Orthorhombic Ti3NbCN2 from first principles

Ti3NbCN2 was modelled from Hf3NbCN2 (Imm2; itself made from Hf4N3 by substitution) by replacing Hf by Ti.

Method
Structure relaxed by r2SCAN in the program VASP. Relaxed separately: PBEsol (GPAW) and the machine-learned potential PET-OMat-S.

Computing times, on virtual CPUs of a shared Intel Xeon server
Method | k-points | One run
r2SCAN (VASP) | 11×11×11 | not given
r2SCAN (GPAW) | 11×11×11 | 11 min on 8 CPUs
PBEsol (GPAW) | 11×11×11 | 3.6 min on 8 CPUs
MS-B86bl (VASP) | 11×11×11 | not given
PET-OMat-S | n/a | under 1 s on 1 CPU
One run is the wall time to compute the 7-atom cell from scratch, at fixed geometry with those k-points, plus any analysis of its bands, orbitals and charges, which differs between methods.

The formation energy's elemental references include diamond-cubic C. The density of states is a broadened average over interpolated bands, and can be 20% or more from the value at the Fermi level itself.

Structure
The crystal is orthorhombic, Imm2 (No. 44), with a = 4.300 Å, b = 4.311 Å, c = 8.623 Å. Its sites are C 2b (1/2, 0, 0.250); N 2b (0, 1/2, 0.250), 2a (0, 0, 0.495); Nb 2a (0, 0, 0.737); Ti 2b (1/2, 0, 0.000), 2b (0, 1/2, 0.001), 2a (0, 0, 0.266).

Stability
At 0 K, PET-OMat-S finds no imaginary vibration in a supercell of 56 atoms.

Properties
Formation energy (eV/atom): r2SCAN gives −1.346, PBEsol gives −1.305, PET-OMat-S gives −1.217
Volume per atom (Å³): r2SCAN gives 11.42, PBEsol gives 11.17, PET-OMat-S gives 11.54
Bulk modulus (GPa): PET-OMat-S gives 222
Density of states at E_F (states/eV per atom): r2SCAN gives 0.55, PBEsol gives 0.56

It has no band gap in r2SCAN, and the states at the Fermi level are mainly Ti d.